Monoclinic Ni3Sn2Bi2 from first principles

The starting structure is that of Ni3Sn4 (C2/m), with half of the Sn replaced by Bi in one ordered arrangement.

How was it computed?
PBEsol: plane-wave DFT, gave the structure

Computing times, on virtual CPUs of a shared Intel Xeon (Granite Rapids) server
Method | k-points | One run
PBEsol | 9×9×7 | 93 s on 8 CPUs
r2SCAN | 9×9×7 | 3.2 min on 2 CPUs
One run is the wall time to compute the 7-atom cell from scratch, at fixed geometry with those k-points, plus any analysis of its bands, orbitals and charges, which differs between methods.

The density of states is a broadened average over interpolated bands, and can be 20% or more from the value at the Fermi level itself. The properties listed below are for a state with no moment on Ni.

What does the calculation predict?
Formation energy (eV/atom): PBEsol gives −0.117
Volume per atom (Å³): PBEsol gives 18.92
Bulk modulus (GPa): PBEsol gives 100
Density of states at E_F (states/eV per atom): PBEsol gives 0.45
Shear modulus (GPa): PBEsol gives 40
Highest phonon at Γ (cm⁻¹): PBEsol gives 204

It has no band gap in PBEsol. The machine-learned potential SevenNet-l3i5 has no result, as it relaxes the parent to another structure.

What is known of its stability?
At 0 K, PBEsol finds no imaginary vibration at the zone centre.

Where are the atoms?
The crystal is monoclinic (C2/m). Its primitive cell in JSON:
{"lattice_angstrom": [[6.1998, -2.0427, -0.1058], [6.1998, 2.0427, -0.1058], [-1.4559, 0.0, 5.2542]], "species": ["Ni", "Ni", "Ni", "Sn", "Sn", "Bi", "Bi"], "fractional": [[0.0, 0.0, 0.0], [0.7847, 0.7847, 0.6659], [0.2153, 0.2153, 0.3341], [0.5741, 0.5741, 0.3051], [0.4259, 0.4259, 0.6949], [0.8329, 0.8329, 0.1988], [0.1671, 0.1671, 0.8012]]}